Computed properties of ZrTa5C4 (P3m1)

This crystal was modelled from HfTi5C4 (P3m1; itself made from Ti3C2 by substitution) by replacing Hf by Zr, then replacing Ti by Ta.

Our DFT code relaxed the cell in r2SCAN, with our DFT code's soft PAW datasets, plane waves to 500 eV, Gaussian smearing of 0.1 eV. A copy was also relaxed with the hybrid HSE06 (our DFT code), PBEsol (Quantum ESPRESSO) and the machine-learned potential PET-OMAD-S.

Computing times, on virtual CPUs of a shared AMD EPYC server
Method | k-points | One run
r2SCAN (our DFT code) | 11×11×2 | 47 s on 1 CPU
r2SCAN (VASP) | 11×11×2 | not given
PBEsol (Quantum ESPRESSO) | 11×11×2 | not given
SCAN (VASP) | 11×11×2 | not given
MS1 (VASP) | 11×11×2 | not given
HSE06 (our DFT code) | 10×10×2 | 52 s on 4 CPUs
PET-OMAD-S | n/a | under 1 s on 1 CPU
One run is the wall time to compute the 10-atom cell from scratch, at fixed geometry with those k-points, plus any analysis of its bands, orbitals and charges, which differs between methods.

A machine-learned potential finds that this structure, once disturbed, distorts and gains at least 176 meV per atom. The formation energy's elemental references include diamond-cubic C. HSE06 tends to make a metal's bands too wide and its moments too large, so a GGA is often nearer to measurement. The density of states is a broadened average over interpolated bands, and can be 20% or more from the value at the Fermi level itself.

The crystal is trigonal (P3m1). Its primitive cell in POSCAR format:
ZrTa5C4
1.0
3.1713 0 0
-1.5856 2.7464 0
0 0 15.6326
C Ta Zr
4 5 1
Direct
0 0 0.9098
0.6667 0.3333 0.419
0 0 0.5884
0.6667 0.3333 0.0774
0.6667 0.3333 0.8385
0 0 0.3467
0.6667 0.3333 0.6613
0.3333 0.6667 0.9953
0.3333 0.6667 0.5043
0 0 0.1592

At 0 K, HSE06 finds it unstable, with imaginary vibration at the zone centre (down to 71i cm⁻¹).

Method | Formation energy (eV/atom) | Volume per atom (Å³) | Density of states at E_F (states/eV per atom) | Highest phonon at Γ (cm⁻¹)
r2SCAN | −0.499 | 13.62 | 0.54 | n/a
HSE06 | −0.506 | 13.53 | 0.46 | 669
PBEsol | −0.454 | 13.33 | 0.56 | n/a
PET-OMAD-S | −0.492 | 13.42 | n/a | 669

It has no band gap in r2SCAN, and the states at the Fermi level are mainly Ta d. It has none in HSE06 either.